Relaxed structures: PaCl4

Films of PaCl4 with (001) faces were cut to different thicknesses. Each has the bulk's composition, and bare surfaces. The in-plane lattice was held at the bulk's, and all atoms relaxed.

The (001) surface of PaCl4 (I41/amd), 7.5 Å film, spin-polarized, relaxed in PBEsol:
20
Lattice="8.2901 0 0 0 8.2901 0 0 0 19.6982" pbc="T T F"
Cl 4.145 1.641 6.734
Cl 4.145 6.649 6.734
Cl 1.743 4.145 6.979
Cl 6.547 4.145 6.979
Pa 4.145 4.145 7.687
Cl 1.572 0 8.318
Cl 6.718 0 8.318
Pa 4.145 0 9.024
Cl 0 2.574 9.812
Cl 0 5.717 9.812
Cl 4.145 2.574 9.886
Cl 4.145 5.717 9.886
Pa 0 0 10.674
Cl 2.573 0 11.38
Cl 5.717 0 11.38
Pa 0 4.145 12.011
Cl 2.402 4.145 12.719
Cl 5.888 4.145 12.719
Cl 0 1.641 12.964
Cl 0 6.649 12.964

The (001) surface of PaCl4 (I41/amd), 9.4 Å film, spin-polarized, relaxed in PBEsol:
25
Lattice="8.2901 0 0 0 8.2901 0 0 0 21.5691" pbc="T T F"
Cl 4.145 1.621 6.558
Cl 4.145 6.669 6.558
Cl 1.703 4.145 6.943
Cl 6.587 4.145 6.943
Pa 4.145 4.145 7.475
Cl 1.541 0 8.348
Cl 6.749 0 8.348
Pa 4.145 0 8.888
Cl 4.145 2.559 9.657
Cl 4.145 5.731 9.657
Cl 0 2.599 10.219
Cl 0 5.691 10.219
Pa 0 0 10.785
Cl 2.599 0 11.35
Cl 5.691 0 11.35
Cl 2.559 4.145 11.912
Cl 5.731 4.145 11.912
Pa 0 4.145 12.681
Cl 0 1.541 13.221
Cl 0 6.749 13.221
Pa 4.145 4.145 14.094
Cl 4.145 1.703 14.626
Cl 4.145 6.587 14.626
Cl 1.621 4.145 15.011
Cl 6.669 4.145 15.011

The (001) surface of PaCl4 (I41/amd), 11.2 Å film, spin-polarized, relaxed in PBEsol:
30
Lattice="8.2901 0 0 0 8.2901 0 0 0 23.44" pbc="T T F"
Cl 4.145 1.64 6.577
Cl 4.145 6.65 6.577
Cl 1.702 4.145 7.021
Cl 6.588 4.145 7.021
Pa 4.145 4.145 7.546
Cl 1.539 0 8.309
Cl 6.751 0 8.309
Pa 4.145 0 8.875
Cl 4.145 2.555 9.715
Cl 4.145 5.735 9.715
Cl 0 2.611 10.231
Cl 0 5.679 10.231
Pa 0 0 10.739
Cl 2.585 0 11.288
Cl 5.705 0 11.288
Cl 2.585 4.145 12.152
Cl 5.705 4.145 12.152
Pa 0 4.145 12.701
Cl 0 1.534 13.209
Cl 0 6.756 13.209
Cl 4.145 1.59 13.725
Cl 4.145 6.7 13.725
Pa 4.145 4.145 14.565
Cl 1.539 4.145 15.131
Cl 6.751 4.145 15.131
Pa 4.145 0 15.894
Cl 1.702 0 16.419
Cl 6.588 0 16.419
Cl 4.145 2.505 16.863
Cl 4.145 5.785 16.863

The (001) surface of PaCl4 (I41/amd), 13.1 Å film, spin-polarized, relaxed in PBEsol:
35
Lattice="8.2901 0 0 0 8.2901 0 0 0 25.3109" pbc="T T F"
Cl 4.145 1.638 6.603
Cl 4.145 6.652 6.603
Cl 1.707 4.145 7.015
Cl 6.584 4.145 7.015
Pa 4.145 4.145 7.562
Cl 1.545 0 8.3
Cl 6.745 0 8.3
Pa 4.145 0 8.908
Cl 4.145 2.558 9.735
Cl 4.145 5.732 9.735
Cl 0 2.617 10.182
Cl 0 5.673 10.182
Pa 0 0 10.695
Cl 2.582 0 11.309
Cl 5.709 0 11.309
Cl 2.601 4.145 12.182
Cl 5.689 4.145 12.182
Pa 0 4.145 12.655
Cl 0 1.544 13.129
Cl 0 6.746 13.129
Cl 4.145 1.563 14.002
Cl 4.145 6.727 14.002
Pa 4.145 4.145 14.616
Cl 1.528 4.145 15.129
Cl 6.762 4.145 15.129
Cl 1.587 0 15.576
Cl 6.703 0 15.576
Pa 4.145 0 16.403
Cl 4.145 2.6 17.011
Cl 4.145 5.691 17.011
Pa 0 0 17.749
Cl 0 2.438 18.296
Cl 0 5.852 18.296
Cl 2.507 0 18.708
Cl 5.783 0 18.708
